Relaxed structures: Pb3S2Se

Films of Pb3S2Se were cut with (001), (010) or (100) faces. Each has the bulk's composition, and bare surfaces. Indices refer to the conventional cell of the ordered crystal (Immm). On the cubic axes of the simpler crystal in which S and Se aren't told apart, (001) is of the type {110}, (010) is of the type {100} and (100) is of the type {110}. The in-plane lattice was held at the bulk's, and all atoms relaxed.

Pb3S2Se (Immm), relaxed in HSE06:
{"group": "Immm", "cell": {"a": 4.265, "b": 6.044, "c": 12.807}, "sites": [["Pb", "2a", 0, 0, 0], ["Pb", "4i", 0, 0, 0.3273], ["S", "4j", 0, 0.5, 0.3346], ["Se", "2d", 0, 0.5, 0]]}

The (001) surface of Pb3S2Se (Immm), 12.7 Å film, relaxed in HSE06:
12
Lattice="6.0442 0 0 0 4.2652 0 0 0 23.7093" pbc="T T F"
Pb 1.881 3.033 6.346
S 4.903 3.033 6.591
Se 1.881 0.9 8.202
Pb 4.903 0.9 8.333
Pb 1.881 3.033 10.921
S 4.903 3.033 11.026
S 1.881 0.9 12.683
Pb 4.903 0.9 12.788
Pb 1.881 3.033 15.377
Se 4.903 3.033 15.507
S 1.881 0.9 17.118
Pb 4.903 0.9 17.363

The (001) surface of Pb3S2Se (Immm), 12.7 Å film, relaxed in r2SCAN:
12
Lattice="6.0496 0 0 0 4.2697 0 0 0 23.7093" pbc="T T F"
Pb 1.882 3.036 6.359
S 4.907 3.036 6.616
Se 1.882 0.901 8.223
Pb 4.907 0.901 8.37
Pb 1.882 3.036 10.91
S 4.907 3.036 11.023
S 1.882 0.901 12.686
Pb 4.907 0.901 12.8
Pb 1.882 3.036 15.339
Se 4.907 3.036 15.486
S 1.882 0.901 17.093
Pb 4.907 0.901 17.35

The (010) surface of Pb3S2Se (Immm), 12.0 Å film, relaxed in HSE06:
24
Lattice="12.8062 0 0 0 4.2652 0 0 0 21.9649" pbc="T T F"
Se 6.403 0.9 6.34
Pb 4.194 3.033 6.439
Pb 8.612 3.033 6.439
Pb 0 3.033 6.547
S 2.092 0.9 6.637
S 10.715 0.9 6.637
S 4.308 3.033 9.132
S 8.498 3.033 9.132
Pb 6.403 0.9 9.199
Pb 2.222 0.9 9.328
Pb 10.584 0.9 9.328
Se 0 3.033 9.37
Se 6.403 0.9 12.595
Pb 4.181 3.033 12.637
Pb 8.625 3.033 12.637
S 2.095 0.9 12.833
S 10.711 0.9 12.833
Pb 0 3.033 12.766
S 4.311 3.033 15.328
S 8.495 3.033 15.328
Pb 6.403 0.9 15.418
Pb 2.209 0.9 15.526
Pb 10.597 0.9 15.526
Se 0 3.033 15.625

The (010) surface of Pb3S2Se (Immm), 12.0 Å film, relaxed in r2SCAN:
24
Lattice="12.8188 0 0 0 4.2697 0 0 0 21.9649" pbc="T T F"
Se 6.409 0.901 6.351
Pb 4.196 3.036 6.445
Pb 8.623 3.036 6.445
Pb 0 3.036 6.555
S 2.094 0.901 6.659
S 10.725 0.901 6.659
Pb 6.409 0.901 9.221
S 4.314 3.036 9.151
S 8.505 3.036 9.151
Pb 2.226 0.901 9.366
Pb 10.593 0.901 9.366
Se 0 3.036 9.388
Se 6.409 0.901 12.576
Pb 4.183 3.036 12.599
Pb 8.636 3.036 12.599
Pb 0 3.036 12.744
S 2.096 0.901 12.814
S 10.723 0.901 12.814
S 4.315 3.036 15.306
S 8.503 3.036 15.306
Pb 6.409 0.901 15.41
Pb 2.214 0.901 15.52
Pb 10.605 0.901 15.52
Se 0 3.036 15.614

The (100) surface of Pb3S2Se (Immm), 8.4 Å film, relaxed in HSE06:
24
Lattice="12.8062 0 0 0 6.0442 0 0 0 19.3275" pbc="T T F"
Pb 0 1.881 6.437
Pb 4.203 1.881 6.396
Pb 8.604 1.881 6.396
Se 0 4.903 6.542
S 4.283 4.903 6.651
S 8.523 4.903 6.651
S 2.136 1.881 8.151
Se 6.403 1.881 8.184
S 10.67 1.881 8.151
Pb 2.19 4.903 8.379
Pb 6.403 4.903 8.386
Pb 10.616 4.903 8.379
Pb 0 1.881 10.942
Pb 4.213 1.881 10.948
Pb 8.593 1.881 10.948
Se 0 4.903 11.144
S 4.267 4.903 11.177
S 8.539 4.903 11.177
S 2.12 1.881 12.677
S 10.686 1.881 12.677
Se 6.403 1.881 12.785
Pb 2.2 4.903 12.932
Pb 6.403 4.903 12.89
Pb 10.606 4.903 12.932
